Relaxed structures: InGa3Al3As7

In InGa3Al3As7, every As atom was replaced by N, P or Sb. Each began in the structure of InGa3Al3As7, and the atoms and the lattice relaxed within its symmetry.

InGa3Al3As7 (R3m), relaxed in r2SCAN:
{"group": "R3m", "cell": {"a": 4.054, "c": 69.648}, "sites": [["Al", "3a", 0, 0, 0.5727], ["Al", "3a", 0, 0, 0.7131], ["Al", "3a", 0, 0, 0.9996], ["As", "3a", 0, 0, 0.1047], ["As", "3a", 0, 0, 0.2507], ["As", "3a", 0, 0, 0.3912], ["As", "3a", 0, 0, 0.5374], ["As", "3a", 0, 0, 0.6777], ["As", "3a", 0, 0, 0.8241], ["As", "3a", 0, 0, 0.9643], ["Ga", "3a", 0, 0, 0.286], ["Ga", "3a", 0, 0, 0.4265], ["Ga", "3a", 0, 0, 0.8592], ["In", "3a", 0, 0, 0.1426]]}

InGa3Al3As7 (R3m), relaxed in PBEsol:
{"group": "R3m", "cell": {"a": 4.049, "c": 69.522}, "sites": [["Al", "3a", 0, 0, 0.5727], ["Al", "3a", 0, 0, 0.7132], ["Al", "3a", 0, 0, 0.9996], ["As", "3a", 0, 0, 0.1048], ["As", "3a", 0, 0, 0.2507], ["As", "3a", 0, 0, 0.3913], ["As", "3a", 0, 0, 0.5373], ["As", "3a", 0, 0, 0.6778], ["As", "3a", 0, 0, 0.8241], ["As", "3a", 0, 0, 0.9643], ["Ga", "3a", 0, 0, 0.286], ["Ga", "3a", 0, 0, 0.4266], ["Ga", "3a", 0, 0, 0.8591], ["In", "3a", 0, 0, 0.1426]]}

InGa3Al3N7 (R3m), relaxed in PBEsol:
{"group": "R3m", "cell": {"a": 3.188, "c": 55.065}, "sites": [["Al", "3a", 0, 0, 0.5737], ["Al", "3a", 0, 0, 0.7116], ["Al", "3a", 0, 0, 0.9995], ["Ga", "3a", 0, 0, 0.2865], ["Ga", "3a", 0, 0, 0.4245], ["Ga", "3a", 0, 0, 0.8608], ["In", "3a", 0, 0, 0.1423], ["N", "3a", 0, 0, 0.103], ["N", "3a", 0, 0, 0.251], ["N", "3a", 0, 0, 0.389], ["N", "3a", 0, 0, 0.5395], ["N", "3a", 0, 0, 0.6772], ["N", "3a", 0, 0, 0.826], ["N", "3a", 0, 0, 0.9653]]}

InGa3Al3P7 (R3m), relaxed in PBEsol:
{"group": "R3m", "cell": {"a": 3.899, "c": 66.977}, "sites": [["Al", "3a", 0, 0, 0.0005], ["Al", "3a", 0, 0, 0.2869], ["Al", "3a", 0, 0, 0.4273], ["Ga", "3a", 0, 0, 0.1408], ["Ga", "3a", 0, 0, 0.5734], ["Ga", "3a", 0, 0, 0.7139], ["In", "3a", 0, 0, 0.8575], ["P", "3a", 0, 0, 0.0358], ["P", "3a", 0, 0, 0.1757], ["P", "3a", 0, 0, 0.3223], ["P", "3a", 0, 0, 0.4627], ["P", "3a", 0, 0, 0.6087], ["P", "3a", 0, 0, 0.7492], ["P", "3a", 0, 0, 0.8953]]}

InGa3Al3Sb7 (R3m), relaxed in PBEsol:
{"group": "R3m", "cell": {"a": 4.38, "c": 75.032}, "sites": [["Al", "3a", 0, 0, 0.0004], ["Al", "3a", 0, 0, 0.2865], ["Al", "3a", 0, 0, 0.4275], ["Ga", "3a", 0, 0, 0.1412], ["Ga", "3a", 0, 0, 0.5729], ["Ga", "3a", 0, 0, 0.714], ["In", "3a", 0, 0, 0.8574], ["Sb", "3a", 0, 0, 0.0359], ["Sb", "3a", 0, 0, 0.1763], ["Sb", "3a", 0, 0, 0.3221], ["Sb", "3a", 0, 0, 0.4631], ["Sb", "3a", 0, 0, 0.6083], ["Sb", "3a", 0, 0, 0.7493], ["Sb", "3a", 0, 0, 0.8949]]}

InGa3Al3P7 (R3m), held on the lattice of InGa3Al3As7, relaxed in r2SCAN:
{"group": "R3m", "cell": {"a": 4.054, "c": 69.649}, "sites": [["Al", "3a", 0, 0, 0.5727], ["Al", "3a", 0, 0, 0.713], ["Al", "3a", 0, 0, 0.9995], ["Ga", "3a", 0, 0, 0.286], ["Ga", "3a", 0, 0, 0.4265], ["Ga", "3a", 0, 0, 0.8591], ["In", "3a", 0, 0, 0.1429], ["P", "3a", 0, 0, 0.1048], ["P", "3a", 0, 0, 0.2507], ["P", "3a", 0, 0, 0.3912], ["P", "3a", 0, 0, 0.5374], ["P", "3a", 0, 0, 0.6777], ["P", "3a", 0, 0, 0.8241], ["P", "3a", 0, 0, 0.9643]]}

InGa3Al3P7 (R3m), held on the lattice of InGa3Al3As7, relaxed in PBEsol:
{"group": "R3m", "cell": {"a": 4.049, "c": 69.522}, "sites": [["Al", "3a", 0, 0, 0.0005], ["Al", "3a", 0, 0, 0.2869], ["Al", "3a", 0, 0, 0.4274], ["Ga", "3a", 0, 0, 0.1409], ["Ga", "3a", 0, 0, 0.5734], ["Ga", "3a", 0, 0, 0.714], ["In", "3a", 0, 0, 0.8571], ["P", "3a", 0, 0, 0.0357], ["P", "3a", 0, 0, 0.1759], ["P", "3a", 0, 0, 0.3222], ["P", "3a", 0, 0, 0.4627], ["P", "3a", 0, 0, 0.6087], ["P", "3a", 0, 0, 0.7493], ["P", "3a", 0, 0, 0.8952]]}
